Nb2Se (P4/nmm)

This crystal was modelled from Ta2Se (P4/nmm) by replacing Ta by Nb.

How was it computed?
Our DFT code relaxed the cell in r2SCAN+D3(BJ), with our DFT code's soft PAW datasets, plane waves to 500 eV, Gaussian smearing of 0.1 eV. A copy was also relaxed with the hybrid HSE06+D3(BJ) (our DFT code) and rVV10 (our DFT code).

Computing times, on virtual CPUs of a shared AMD EPYC server
Method | k-points | One run
r2SCAN+D3(BJ) (our DFT code) | 10×10×4 | 34 s on 1 CPU
rVV10 (our DFT code) | 10×10×4 | 31 s on 1 CPU
r2SCAN+rVV10 (our DFT code) | 10×10×4 | 30 s on 1 CPU
SCAN+rVV10 (VASP) | 10×10×4 | not given
HSE12+SOC (our DFT code) | 8×8×3 | 4.3 min on 8 CPUs
HSE06+D3(BJ) (our DFT code) | 8×8×3 | 60 s on 2 CPUs
PBEsol+DMFT (w2dynamics) | 12×12×4 | not given
One run is the wall time to compute the 6-atom cell from scratch, at fixed geometry with those k-points, plus any analysis of its bands, orbitals and charges, which differs between methods. DMFT's k-points and times are for primitive cells, which can have fewer atoms, and one run covers its bands and all the iterations of its loop.

HSE06+D3(BJ) (our DFT code): In tests on layered crystals, this functional made a layer's own lattice about 1% too small, and put the layers about 3% too close. HSE06+D3(BJ) tends to make a metal's bands too wide and its moments too large, so a GGA is often nearer to measurement. The density of states is a broadened average over interpolated bands, and can be 20% or more from the value at the Fermi level itself.

Where are the atoms?
The crystal is tetragonal (P4/nmm). Its primitive cell in extended XYZ format, in Å:
6
Lattice="3.3815 0 0 0 3.3815 0 0 0 9.8331" pbc="T T T"
Se 1.691 0 3.573
Se 0 1.691 6.261
Nb 1.691 0 0.754
Nb 0 1.691 9.08
Nb 1.691 0 7.415
Nb 0 1.691 2.418

What does the calculation predict?
Property | Method and value
Formation energy (eV/atom) | r2SCAN+D3(BJ) gives −0.628, HSE06+D3(BJ) gives −0.668, rVV10 gives −0.485
Volume per atom (Å³) | r2SCAN+D3(BJ) gives 18.74, HSE06+D3(BJ) gives 17.16, rVV10 gives 19.80
Bulk modulus (GPa) | rVV10 gives 76
Density of states at E_F (states/eV per atom) | r2SCAN+D3(BJ) gives 0.55, HSE06+D3(BJ) gives 0.42, rVV10 gives 0.66
Shear modulus (GPa) | rVV10 gives 41

It has no band gap in r2SCAN+D3(BJ), and the states at the Fermi level are mainly Nb d. It has none in HSE12+SOC or HSE06+D3(BJ) either. Dynamical mean-field theory (PBEsol+DMFT in w2dynamics; U = 3 eV and J = 0.48 eV on Nb d; a static U of 3 eV on Se p) describes the paramagnet at 600 K. Such results depend on U and J, and some true Mott insulators stay metals. The paramagnet is a Fermi liquid. It has a mass enhancement of 1.1 and no large unscreened d moment.

What has been measured?
A sample of this composition has been made, with a cell that fits C2/m (Conard et al., 1969).

What is known of its stability?
At 0 K, r2SCAN+D3(BJ) finds no imaginary vibration at the zone centre.